Crystal record: Y2MoAl3 (R-3m)

This crystal was derived from Sc2MoAl3 (R-3m) by replacing Sc by Y.

Method
Structure relaxed by r2SCAN in our DFT code. Relaxed separately: PBEsol (our DFT code).

Computing times, on virtual CPUs of a shared Intel Xeon server
Method | k-points | One run
r2SCAN (our DFT code) | 8×8×8 | 74 s on 1 CPU
PBEsol (our DFT code) | 8×8×8 | 36 s on 1 CPU
rMS-RPBEl (VASP) | 8×8×8 | not given
rSCAN (GPAW) | 8×8×8 | not given
HSE06 (our DFT code) | 7×7×7 | 1.8 min on 4 CPUs
HSEsol+SOC (our DFT code) | 7×7×7 | 5.7 min on 12 CPUs
PBEsol+DMFT (w2dynamics) | 8×8×8 | not given
One run is the wall time to compute the 6-atom cell from scratch, at fixed geometry with those k-points, plus any analysis of its bands, orbitals and charges, which differs between methods. DMFT's k-points and times are for primitive cells, which can have fewer atoms, and one run covers its bands and all the iterations of its loop.

The plasma energy is the unscreened one, from the bands' slopes on the Fermi surface, which was sampled on a fine grid of its own, and not on the k-mesh. It is not the plasmon's energy, which is shifted by transitions between bands. Among metals that have been measured, Drude fits to optical data mostly come within 10% of such values for simple and noble metals. They are up to about 40% lower for transition metals and their compounds, and lower still for strongly correlated ones. The mean over directions is a root mean square. The resistivity is only the part that phonons cause in a perfect, ordered crystal, by the Boltzmann equation with harmonic phonons and no thermal expansion. In tests, half of 74 compounds measured 1.1 to 2 times r2SCAN's value, or 1.2 to 2.1 times PBEsol's, in part from their defects. A quarter measured more, carbides often several times as much, and a few about a third less than was computed. The mean over directions is the inverse of the mean conductivity, and is near a polycrystal's value.

Properties
Property | Method and value
Formation energy (eV/atom) | r2SCAN gives −0.435, PBEsol gives −0.393
Volume per atom (Å³) | r2SCAN gives 20.08, PBEsol gives 19.62
Resistivity from phonons at 300 K (mean over directions), in μΩ cm | r2SCAN gives 60.8, PBEsol gives 60.0
Drude plasma energy (mean over directions), in eV | r2SCAN gives 3.40, PBEsol gives 3.19

It has no band gap in r2SCAN, and the states at the Fermi level are mainly Y d, Mo d and Al p. It has none in HSE06 or HSEsol+SOC either. Dynamical mean-field theory (PBEsol+DMFT in w2dynamics; U = 3.2 eV and J = 0.53 eV on Mo d) describes the paramagnet at 600 K. Such results depend on U and J. The paramagnet is a Fermi liquid. It has a mass enhancement of 1.1 and no large unscreened d moment.

Stability
At 0 K, r2SCAN finds no imaginary vibration in a supercell of 48 atoms.

Structure
The crystal is trigonal, R-3m (No. 166, hexagonal axes), with a = 5.580 Å, c = 13.405 Å. Its sites are Al 9d (0, 1/2, 1/2); Y 6c (0, 0, 0.3717); Mo 3a (0, 0, 0).